Relaxed structures: TaW2Mo

In TaW2Mo, every Mo atom was replaced by Cu or Nb. Each began in the structure of TaW2Mo, and the atoms and the lattice relaxed within its symmetry.

TaW2Cu (F-43m), relaxed in PBE+SOC (VASP):
{"group": "F-43m", "cell": {"a": 6.313}, "sites": [["Cu", "4a", 0, 0, 0], ["Ta", "4c", 0.25, 0.25, 0.25], ["W", "4b", 0, 0, 0.5], ["W", "4d", 0.25, 0.25, 0.75]]}

TaW2Cu (F-43m), relaxed in r2SCAN (our DFT code):
{"group": "F-43m", "cell": {"a": 6.284}, "sites": [["Cu", "4a", 0, 0, 0], ["Ta", "4c", 0.25, 0.25, 0.25], ["W", "4b", 0, 0, 0.5], ["W", "4d", 0.25, 0.25, 0.75]]}
